Computed properties of Ti2MoCo6Ni3 (R3m)

The starting structure is a calculated one, made by putting other elements into a structure from the Materials Project or the Crystallography Open Database and relaxing it with the learned potential PET-OMat.

Our DFT code relaxed the cell in r2SCAN, with our DFT code's soft PAW datasets, plane waves to 500 eV, Gaussian smearing of 0.1 eV. A copy was also relaxed with the hybrid HSE06 (our DFT code) and PBEsol (our DFT code).

Computing times, on virtual CPUs of a shared AMD EPYC server
Method | k-points | One run
r2SCAN (our DFT code) | 7×7×7 | 2.7 min on 1 CPU
PBEsol (our DFT code) | 7×7×7 | 59 s on 2 CPUs
SCAN (VASP) | 7×7×7 | not given
HSE06 (our DFT code) | 7×7×7 | 3.2 min on 16 CPUs
One run is the wall time to compute the 12-atom cell from scratch, at fixed geometry with those k-points, plus any analysis of its bands, orbitals and charges, which differs between methods.

The properties listed below are for a state with no moment on Co or Ni. HSE06 tends to make a metal's bands too wide and its moments too large, so a GGA is often nearer to measurement. The density of states is a broadened average over interpolated bands, and can be 20% or more from the value at the Fermi level itself.

data_Ti2MoCo6Ni3
_symmetry_space_group_name_H-M 'R3m'
_symmetry_Int_Tables_number 160
_cell_length_a 5.045
_cell_length_b 5.045
_cell_length_c 18.347
_cell_angle_alpha 90
_cell_angle_beta 90
_cell_angle_gamma 120
loop_
_atom_site_label
_atom_site_fract_x
_atom_site_fract_y
_atom_site_fract_z
Ti1 0 0 0.0006
Ti2 0 0 0.2162
Co1 0.3505 0.1752 0.1066
Co2 0.1737 0.3475 0.3275
Ni1 0.0011 0.5006 0.2167
Mo1 0 0 0.4321

Property | Method and value
Formation energy (eV/atom) | r2SCAN gives −0.128, HSE06 gives 0.157, PBEsol gives −0.291
Volume per atom (Å³) | r2SCAN gives 11.23, HSE06 gives 11.09, PBEsol gives 11.11
Bulk modulus (GPa) | r2SCAN gives 245, PBEsol gives 248
Density of states within 0.4 eV of E_F (states/eV per atom) | r2SCAN gives 0.85, HSE06 gives 0.47, PBEsol gives 0.98

It has no band gap in r2SCAN, and the states at the Fermi level are mainly Co d and Ni d. It has none in HSE06 either. The force field EAM disagrees on the bulk modulus, giving 145 GPa.

At 0 K, PBEsol finds no imaginary vibration at the zone centre.